Trigonal HfZrMo2N4 from first principles

This crystal was built from HfZrTi2N4 (P3m1; itself made from HfN by substitution) by replacing Ti by Ru, then replacing Ru by Mo.

rev-vdW-DF2: plane-wave DFT (VASP), gave the structure
HSE06+D3(BJ): hybrid DFT (VASP), at the rev-vdW-DF2 geometry

Computing times, on virtual CPUs of a shared Intel Xeon server
Method | k-points | One run
rev-vdW-DF2 (VASP) | 14×14×3 | not given
r2SCAN+D3(BJ) (VASP) | 14×14×3 | not given
mBEEF (VASP) | 14×14×3 | not given
HSEsol (VASP) | 8×8×2 | not given
HSE06+D3(BJ) (VASP) | 14×14×4 | not given
RPA@r2SCAN (VASP) | n/a | not given
PBEsol+DMFT (w2dynamics) | 16×16×4 | 23 min on 8 CPUs
One run is the wall time to compute the 8-atom cell from scratch, at fixed geometry with those k-points, plus any analysis of its bands, orbitals and charges, which differs between methods. HSE06+D3(BJ) (VASP) takes its exact exchange from every second k-point along each axis. The RPA's time for a cell covers about twenty starts of its program, on the primitive cell and several k-meshes, which count as one run. DMFT's k-points and times are for primitive cells, which can have fewer atoms, and one run covers its bands and all the iterations of its loop.

A machine-learned potential finds that this structure, once disturbed, distorts and gains at least 206 meV per atom. HSE06+D3(BJ) tends to make a metal's bands too wide and its moments too large, so a GGA is often nearer to measurement. The density of states is a broadened average over interpolated bands, and can be 20% or more from the value at the Fermi level itself.

The crystal is trigonal (P3m1). Its primitive cell in POSCAR format:
HfZrMo2N4
1.0
3.1461 0 0
-1.573 2.7246 0
0 0 12.3373
N Mo Zr Hf
4 2 1 1
Direct
0 0 0.9775
0 0 0.1887
0 0 0.429
0 0 0.7572
0.6667 0.3333 0.4896
0.3333 0.6667 0.6708
0.6667 0.3333 0.8736
0.3333 0.6667 0.1135

Property | Method and value
Formation energy (eV/atom) | rev-vdW-DF2 gives −0.868
Volume per atom (Å³) | rev-vdW-DF2 gives 13.22
Density of states at E_F (states/eV per atom) | rev-vdW-DF2 gives 0.46, HSE06+D3(BJ) gives 0.21

It has no band gap in rev-vdW-DF2. It has none in HSE06+D3(BJ) either. Dynamical mean-field theory (PBEsol+DMFT in w2dynamics; U = 3.7 eV and J = 0.53 eV on Mo d; a static U of 6 eV on N p) describes the paramagnet at 600 K. Such results depend on U and J, and some true Mott insulators stay metals. The paramagnet is a Fermi liquid. It has a mass enhancement of 1.1 and no large unscreened d moment.

The RPA's numerical error is about 5 meV per atom in a crystal with a clear gap and 15 in one without, or at times three times that, so it doesn't resolve smaller differences. In RPA@r2SCAN (VASP), at the rev-vdW-DF2 geometry and so with some strain energy, this crystal's formation energy from the elements is −0.677 eV/atom.